Orthorhombic Ti4Pt4Pb3Si from first principles

This crystal was modelled from Ti4Pt4Ge3Si (Pmm2; itself made from TiPtGe by substitution) by replacing Ge by Pb.

The geometry is from r2SCAN (our DFT code, 500 eV cutoff) under symmetry constraints. Single-point runs followed with the hybrid HSE06 (VASP).

Computing times, on virtual CPUs of a shared AMD EPYC server
Method | k-points | One run
r2SCAN (our DFT code) | 6×3×4 | 1.8 min on 1 CPU
r2SCAN+rVV10 (VASP) | 6×3×4 | not given
mTASK (VASP) | 6×3×4 | not given
LC-ωPBE (VASP) | 3×2×2 | not given
HSE06 (VASP) | 3×2×2 | not given
One run is the wall time to compute the 12-atom cell from scratch, at fixed geometry with those k-points, plus any analysis of its bands, orbitals and charges, which differs between methods.

Spin-orbit coupling is left out of the properties listed below, though the crystal holds Pb and Pt. For the thermal conductivity, force constants were fitted to randomly displaced supercells, with k-meshes of their own, for the phonons' Boltzmann equation with three-phonon, four-phonon and isotope scattering. The crystal is perfect, ordered and at its 0 K volume, and conduction and scattering by electrons are left out. With r2SCAN or PBEsol, half of about 90 measured crystals came within a fifth and nine in ten within a factor of 2, not counting the softest and most anharmonic, for which no value is given. A random alloy can conduct several times less than an ordered one, and tens of times less if its masses differ widely. A learned potential lacks long-range dipole forces, and is typically 10 to 25% from DFT.

Property | r2SCAN | HSE06
Band gap (eV) | 0.74 | 1.09
Formation energy (eV/atom) | −0.729 | n/a
Volume per atom (Å³) | 19.75 | n/a
Mean lattice thermal conductivity at 300 K (W/(m K)) | 7.9 | n/a

In r2SCAN the gap is direct; the valence edge is mainly Ti d; the conduction edge is mainly Ti d. LC-ωPBE typically makes a semiconductor's gap 4.5 eV too wide. The hybrid LC-ωPBE in the program VASP disagrees on the band gap, giving 5.09 eV.

At 0 K, r2SCAN finds no imaginary vibration at the zone centre.

Orthorhombic, Pmm2 (No. 25), with a = 4.343 Å, b = 8.802 Å, c = 6.199 Å
Si 1c (1/2, 0, 0.997)
Ti 2g (0, 0.241, 0.999), 1d (1/2, 1/2, 0.502), 1c (1/2, 0, 0.505)
Pb 2g (0, 0.246, 0.500), 1d (1/2, 1/2, 0.011)
Pt 1a (0, 0, 0.778), 2h (1/2, 0.228, 0.232), 1b (0, 1/2, 0.745)